Relaxed structures: Pb2ZrTiO6

In Pb2ZrTiO6, every Pb atom was replaced by Sn or Ba. Each began in the structure of Pb2ZrTiO6, and the atoms and the lattice relaxed within its symmetry.

Ba2ZrTiO6 (Pmm2), unstable to distortion according to a learned potential, relaxed in PBEsol (VASP):
{"group": "Pmm2", "cell": {"a": 4.103, "b": 8.11, "c": 4.162}, "sites": [["Ba", "2g", 0, 0.2589, 0.9513], ["O", "1a", 0, 0, 0.4641], ["O", "1b", 0, 0.5, 0.4649], ["O", "1c", 0.5, 0, 0.9637], ["O", "1d", 0.5, 0.5, 0.9888], ["O", "2h", 0.5, 0.2613, 0.4744], ["Ti", "1d", 0.5, 0.5, 0.4268], ["Zr", "1c", 0.5, 0, 0.46]]}
